Relaxed structures: Ti6C5N

In Ti6C5N, one C atom in 15 (site 1 of 3) was replaced by O, S or As. All runs used one cell of 36 atoms, in which the atoms and the lattice relaxed.

O substituting for C (site 1 of 3) in Ti6C5N (C2/m), 1 in 15, relaxed in LDA:
36
Lattice="-0.0013 2.1201 6.36 -6.36 -2.1201 0.0013 0.0033 -8.49 0.0033" pbc="T T T"
Ti -2.12 -6.377 0.036
N -2.119 -4.254 0.012
C -6.356 -4.243 0.002
Ti -0.004 -4.243 0.002
C -4.241 -2.121 0.003
Ti -2.118 -2.121 0.005
Ti 0 -0.003 0.006
Ti -6.353 -8.493 2.13
C -4.237 -8.489 2.121
Ti -4.239 -6.368 2.129
C -2.119 -6.36 2.119
C -4.229 -4.244 2.129
Ti -2.118 -4.239 2.082
C -0.005 -4.246 2.128
N -6.359 -2.121 2.121
Ti -4.246 -2.119 2.122
C -2.12 -2.131 2.13
Ti -0.005 -2.118 2.117
Ti -2.116 -0.006 2.117
Ti -4.242 -8.491 4.243
Ti -6.318 -6.373 4.242
N -4.249 -6.358 4.244
Ti -2.121 -6.415 4.242
C -0.006 -6.36 4.244
C -6.356 -4.252 4.244
Ti -4.272 -4.234 4.245
O -2.113 -4.246 4.237
Ti -6.357 -2.116 4.237
C -4.235 -2.131 4.243
Ti -2.119 -2.077 4.244
C -2.119 -0.001 4.239
Ti -4.235 -6.368 6.361
C -2.119 -6.361 6.358
C -4.235 -4.246 6.359
C -0.006 -4.247 6.352
Ti -4.237 -2.123 6.359

S substituting for C (site 1 of 3) in Ti6C5N (C2/m), 1 in 15, relaxed in LDA:
36
Lattice="-0.0029 2.1394 6.4155 -6.4155 -2.1394 0.0029 0.007 -8.5786 0.007" pbc="T T T"
C -6.399 -8.579 0.015
Ti -4.267 -8.581 0.023
C -2.13 -8.581 0.022
Ti -6.41 -6.426 0.01
C -4.283 -6.43 0.016
C -6.411 -4.281 0.006
Ti -6.406 -2.146 0.018
C -4.281 -2.141 0.008
Ti -2.137 -2.131 0.013
Ti -2.136 -6.463 0.139
Ti -2.138 -4.266 1.991
C -4.273 -8.58 2.144
C -6.405 -6.43 2.138
Ti -4.277 -6.435 2.143
C -4.282 -4.281 2.132
N -6.411 -2.141 2.137
Ti -4.292 -2.136 2.132
C -2.141 -2.14 2.132
Ti -0.004 -2.138 2.123
Ti -2.135 -0.014 2.131
Ti -6.392 -8.584 2.153
C -2.133 -6.439 2.167
C -6.402 -8.581 4.29
Ti -2.132 -6.571 4.297
Ti -6.261 -6.455 4.287
N -4.257 -6.44 4.287
Ti -4.409 -4.259 4.285
S -2.129 -4.291 4.274
Ti -6.408 -2.128 4.276
C -4.291 -2.141 4.278
C -0.021 -2.143 4.279
Ti -2.152 -2.011 4.277
Ti -4.29 -0.012 4.279
C -2.138 -0.002 4.277
Ti -4.293 -2.141 6.415
N -2.141 -2.142 6.403

As substituting for C (site 1 of 3) in Ti6C5N (C2/m), 1 in 15, relaxed in LDA:
36
Lattice="-0.0031 2.1478 6.4361 -6.4361 -2.1478 0.0031 0.0065 -8.6109 0.0065" pbc="T T T"
C -6.411 -8.615 0.023
Ti -4.281 -8.613 0.03
C -2.136 -8.619 0.025
Ti -6.426 -6.451 0.013
C -4.302 -6.455 0.021
C -6.431 -4.295 0.007
Ti -6.425 -2.153 0.02
C -4.299 -2.149 0.011
Ti -2.144 -2.137 0.02
Ti -2.142 -6.487 0.169
Ti -2.149 -4.279 1.961
C -4.289 -8.615 2.15
C -6.42 -6.455 2.139
Ti -4.294 -6.458 2.145
C -4.304 -4.295 2.13
N -6.43 -2.149 2.142
Ti -4.308 -2.146 2.137
C -2.149 -2.141 2.135
Ti -0.003 -2.146 2.125
Ti -2.141 -0.016 2.133
Ti -6.409 -8.616 2.158
C -2.141 -6.472 2.182
C -6.419 -8.621 4.304
Ti -2.141 -6.62 4.316
Ti -6.245 -6.483 4.304
N -4.261 -6.477 4.301
Ti -4.453 -4.275 4.297
As -2.132 -4.307 4.284
Ti -6.424 -2.135 4.289
C -4.309 -2.143 4.292
C -0.03 -2.142 4.292
Ti -2.164 -1.995 4.293
Ti -4.31 -0.014 4.292
C -2.145 -0.002 4.29
Ti -4.314 -2.149 6.436
N -2.149 -2.137 6.413
